Computed properties of RbLi6BiO6 (R-3m)

RbLi6BiO6 was built from KLi6BiO6 (R-3m) by replacing K by Rb.

Method
PBE: plane-wave DFT (VASP), gave the structure
PBE0@PBE: hybrid DFT (GPAW), at the PBE geometry
MACE-MPA-0: machine-learned potential, relaxed for itself
mBJ: DFT with a model potential (VASP), at the PBE geometry

Computing times, on virtual CPUs of a shared server
Method | k-points | One run
PBE (VASP) | 5×5×5 | not given
mBJ (VASP) | 5×5×5 | not given
PBE0@PBE (GPAW) | 3×3×3 | 76 s on 4 CPUs
MACE-MPA-0 | n/a | under 1 s on 1 CPU
One run is the wall time to compute the 14-atom cell from scratch, at fixed geometry with those k-points, plus any analysis of its bands, orbitals and charges, which differs between methods.

Spin-orbit coupling is left out of the properties listed below, though the crystal holds Bi.

Structure
data_RbLi6BiO6
_symmetry_space_group_name_H-M 'R-3m'
_symmetry_Int_Tables_number 166
_cell_length_a 8.565
_cell_length_b 8.565
_cell_length_c 7.421
_cell_angle_alpha 90
_cell_angle_beta 90
_cell_angle_gamma 120
loop_
_atom_site_label
_atom_site_fract_x
_atom_site_fract_y
_atom_site_fract_z
Li1 0 0.3437 0
O1 0.1241 0.2482 0.1546
Rb1 0 0 0.5
Bi1 0 0 0

Stability
At 0 K, PBE finds no imaginary vibration at the zone centre.

Properties
Property | Method and value
Band gap (eV) | PBE gives 1.50, PBE0@PBE gives 3.69, mBJ gives 2.51
Formation energy (eV/atom) | PBE gives −1.709, MACE-MPA-0 gives −1.794
Volume per atom (Å³) | PBE gives 11.23, MACE-MPA-0 gives 11.48
Mean static permittivity | PBE gives 9.7
Bulk modulus (GPa) | PBE gives 79, MACE-MPA-0 gives 89
Harmonic-mean electron mass (m_e) | PBE gives 0.474, mBJ gives 0.639
Harmonic-mean hole mass (m_e) | PBE gives 1.73
Mean electronic permittivity | PBE gives 3.91
Shear modulus (GPa) | PBE gives 48, MACE-MPA-0 gives 53
Debye temperature from elasticity (K) | PBE gives 477, MACE-MPA-0 gives 504

In PBE the gap is direct; the valence edge is mainly O p; the conduction edge is mainly O p and Bi s.